Trigonal CdCr2VO6 from first principles

CdCr2VO6 was derived from CdCr2SnO6 (R3) by replacing Sn by V.

PBEsol: plane-wave DFT (our DFT code), gave the structure
SevenNet-0: machine-learned potential, relaxed for itself
r2SCAN: meta-GGA DFT (our DFT code), relaxed for itself

Computing times, on virtual CPUs of a shared AMD EPYC server
Method | k-points | One run
PBEsol (our DFT code) | 8×8×8 | 1.9 min on 1 CPU
r2SCAN (our DFT code) | 8×8×8 | 1.8 min on 1 CPU
mTASK (VASP) | 8×8×8 | not given
HSE06 (VASP) | 5×5×5 | not given
SevenNet-0 | n/a | under 1 s on 1 CPU
PBEsol+DMFT (w2dynamics) | 8×8×8 | not given
One run is the wall time to compute the 10-atom cell from scratch, at fixed geometry with those k-points, plus any analysis of its bands, orbitals and charges, which differs between methods. DMFT's k-points and times are for primitive cells, which can have fewer atoms, and one run covers its bands and all the iterations of its loop.

The density of states is a broadened average over interpolated bands, and can be 20% or more from the value at the Fermi level itself. Bulk CdCr2VO6 was computed with parallel spins. At its relaxed geometry under PBEsol, the lower of two antiparallel starts ends about 25 meV per magnetic atom higher, and no other order was tried. A review of the runs doubts the band gap and density of states from r2SCAN (our DFT code), mTASK (VASP) and HSE06 (VASP), as the run may have ended in a false, metastable or unconverged electronic or spin state.

{"space_group": "R3 (No. 146, hexagonal axes)", "abc_angstrom": [5.096, 5.096, 13.661], "angles": [90, 90, 120], "sites": [["O", "9b", 0.3297, 0.0086, 0.134], ["O", "9b", 0.2766, 0.3593, 0.2901], ["Cr", "3a", 0, 0, 0.2173], ["Cr", "3a", 0, 0, 0.7277], ["Cd", "3a", 0, 0, 0.9991], ["V", "3a", 0, 0, 0.5239]]}

Formation energy (eV/atom): PBEsol gives −1.879, r2SCAN gives −2.200
Spin moment per atom (μB): PBEsol gives 0.70, r2SCAN gives 0.70
Volume per atom (Å³): PBEsol gives 10.24, SevenNet-0 gives 11.02, r2SCAN gives 10.42
Bulk modulus (GPa): PBEsol gives 204, SevenNet-0 gives 170
Density of states at E_F (states/eV per atom): PBEsol gives 0.50, r2SCAN gives 0.43
Shear modulus (GPa): PBEsol gives 74, SevenNet-0 gives 51

It has no band gap in PBEsol. The hybrid HSE06 in our DFT code has no result, as its electronic state failed the program's own checks. Dynamical mean-field theory (PBEsol+DMFT in w2dynamics; U = 5.7 eV and J = 0.7 eV on Cr d; U = 5.8 eV and J = 0.64 eV on V d; a static U of 8 eV on O p) describes the paramagnet at 600 K. Such results depend on U and J, and a gap is typically 0.6 eV off. The paramagnet is an insulator, whose states are 82% Cr and V d just below the gap and 89% just above. It has a gap of about 0.7 eV and unscreened d moments of up to 2.9 μB.

At 0 K, PBEsol finds no imaginary vibration at the zone centre, though r2SCAN finds it unstable, with imaginary vibration at the zone centre (down to 1091i cm⁻¹).